Relaxed structures: AlCu

Biaxial strain was applied to AlCu in the (001) plane. Positive strain is tensile. The atoms and the rest of the lattice relaxed, so that the only stress is the imposed one.

AlCu (P4/mmm), +0.75% biaxial strain in the (001) plane, relaxed in PBEsol (VASP):
{"group": "P4/mmm", "cell": {"a": 2.839, "c": 3.253}, "sites": [["Al", "1a", 0, 0, 0], ["Cu", "1d", 0.5, 0.5, 0.5]]}

AlCu (P4/mmm), +1.5% biaxial strain in the (001) plane, relaxed in PBEsol (VASP):
{"group": "P4/mmm", "cell": {"a": 2.86, "c": 3.224}, "sites": [["Al", "1a", 0, 0, 0], ["Cu", "1d", 0.5, 0.5, 0.5]]}

AlCu (P4/mmm), +2.25% biaxial strain in the (001) plane, relaxed in PBEsol (VASP):
{"group": "P4/mmm", "cell": {"a": 2.881, "c": 3.183}, "sites": [["Al", "1a", 0, 0, 0], ["Cu", "1d", 0.5, 0.5, 0.5]]}

AlCu (P4/mmm), +2.25% biaxial strain in the (001) plane, other dimensions held, relaxed in PBEsol (VASP):
{"group": "P4/mmm", "cell": {"a": 2.881, "c": 3.282}, "sites": [["Al", "1a", 0, 0, 0], ["Cu", "1d", 0.5, 0.5, 0.5]]}
